Computed properties of BaLuAgS3 (Cmcm)

BaLuAgS3 was modelled from BaYCuS3 (Cmcm) by replacing Y by Lu, then replacing Cu by Ag.

How was it computed?
GPAW relaxed the cell in PBEsol, with GPAW's PBE PAW data sets, plane waves to 550 eV, Gaussian smearing of 0.02 eV. That geometry also served for the hybrid HSE06 (VASP), r2SCAN (VASP) and MS0 (VASP).

Computing times, on virtual CPUs of a shared AMD EPYC server
Method | k-points | One run
PBEsol (GPAW) | 7×7×3 | 4.7 min on 6 CPUs
r2SCAN (VASP) | 7×7×3 | not given
MS0 (VASP) | 7×7×3 | not given
HSE06 (VASP) | 4×4×2 | not given
One run is the wall time to compute the 12-atom cell from scratch, at fixed geometry with those k-points, plus any analysis of its bands, orbitals and charges, which differs between methods.

The formation energy's elemental references include the S8 molecule. Optical values are for the mean permittivity over polarisations, from direct transitions, broadened by 0.1 eV or more, and lack excitons, local fields and phonons. They have a k-mesh of their own (10×10×4), which can leave them a few per cent off. For HSE06 they come from the transitions of PBEsol, all moved by the difference between the direct gaps, which can jump by a few tenths of an eV where that gap changes its k-point or its bands. The onset of absorption is not the band gap. In tests on known crystals, it was typically 23% too low in PBEsol and 8% too low in r2SCAN, but 9% too high with the hybrid HSE06. In tests on transparent crystals, the index at 589 nm was typically 11% too high in PBEsol and 6% too high in r2SCAN, and 3 or 4% off with the hybrid HSE06. MS0 is the first meta-GGA “made simple”. MS0 typically makes a semiconductor's gap 0.6 eV too narrow.

What does the calculation predict?
Property | Method and value
Band gap (eV) | PBEsol gives 1.44, HSE06 gives 2.44, r2SCAN gives 1.87, MS0 gives 1.96
Formation energy (eV/atom) | PBEsol gives −1.656
Volume per atom (Å³) | PBEsol gives 22.86
Onset of strong absorption (10 per μm), in eV | PBEsol gives 3.07, HSE06 gives 3.93, r2SCAN gives 3.60
Reflectance at 589 nm (%) | PBEsol gives 25.8, HSE06 gives 21.1, r2SCAN gives 21.5
Refractive index at 589 nm | PBEsol gives 3.06, HSE06 gives 2.70, r2SCAN gives 2.73

In PBEsol the gap is indirect; the valence edge is mainly S p and Ag d; the conduction edge is mainly Lu d and Ag d.

Where are the atoms?
The crystal is orthorhombic (Cmcm). Its primitive cell in extended XYZ format, in Å:
12
Lattice="2.0153 -6.7556 0 2.0153 6.7556 0 0 0 10.0743" pbc="T T T"
S 2.015 5.736 2.519
S 2.015 -5.736 7.556
S 2.015 -1.799 5.498
S 2.015 1.799 4.576
S 2.015 1.799 0.461
S 2.015 -1.799 9.613
Ag 2.015 0.445 2.519
Ag 2.015 -0.445 7.556
Lu 0 0 0
Lu 0 0 5.037
Ba 2.015 -3.34 2.519
Ba 2.015 3.34 7.556